Computed properties of In2Ga2S3Se (Pm)

The starting structure is that of InS (Pnnm), with 1/4 of the S replaced by Se and 1/2 of the In replaced by Ga in one ordered arrangement.

How was it computed?
Structure relaxed by PBE in the program GPAW. Also run on that structure: the hybrid HSE06@PBE (GPAW). Relaxed separately: the machine-learned potential PET-MAD-S 1.6.

Computing times, on virtual CPUs of a shared server
Method | k-points | One run
PBE (GPAW) | 8×10×4 | 2.1 min on 8 CPUs
HSE06@PBE (GPAW) | 4×5×2 | 3.7 min on 2 CPUs
PET-MAD-S 1.6 | n/a | under 1 s on 1 CPU
One run is the wall time to compute the 8-atom cell from scratch, at fixed geometry with those k-points, plus any analysis of its bands, orbitals and charges, which differs between methods.

The HSE06@PBE k-mesh misses a band edge, which was reached by a step of 0.21 eV along the PBE bands. The formation energy's elemental references include the S8 molecule. In PBE, the conduction edge lies off the points of symmetry and was only roughly located, which at times puts the electron mass 10% or more off.

What does the calculation predict?
Property | Method and value
Band gap (eV) | PBE gives 1.62, HSE06@PBE gives 2.31
Formation energy (eV/atom) | PBE gives −0.528, PET-MAD-S 1.6 gives −0.669
Volume per atom (Å³) | PBE gives 24.86, PET-MAD-S 1.6 gives 23.89
Bulk modulus (GPa) | PET-MAD-S 1.6 gives 28
Harmonic-mean electron mass (m_e) | PBE gives 0.481

In PBE the gap is nearly direct.

What is known of its stability?
At 0 K, PET-MAD-S 1.6 finds no imaginary vibration in a supercell of 64 atoms.

Where are the atoms?
The crystal is monoclinic (Pm). Its primitive cell in fractional coordinates:
a, b, c = 4.993, 3.88, 10.268 Å; α, β, γ = 90°, 90.73°, 90°
S 0.3982 0.5 0.8336
S 0.0773 0 0.3492
S 0.8949 0 0.6654
Ga 0.6167 0.5 0.6313
Ga 0.122 0 0.8691
Se 0.566 0.5 0.1478
In 0.4009 0.5 0.3924
In 0.924 0 0.1113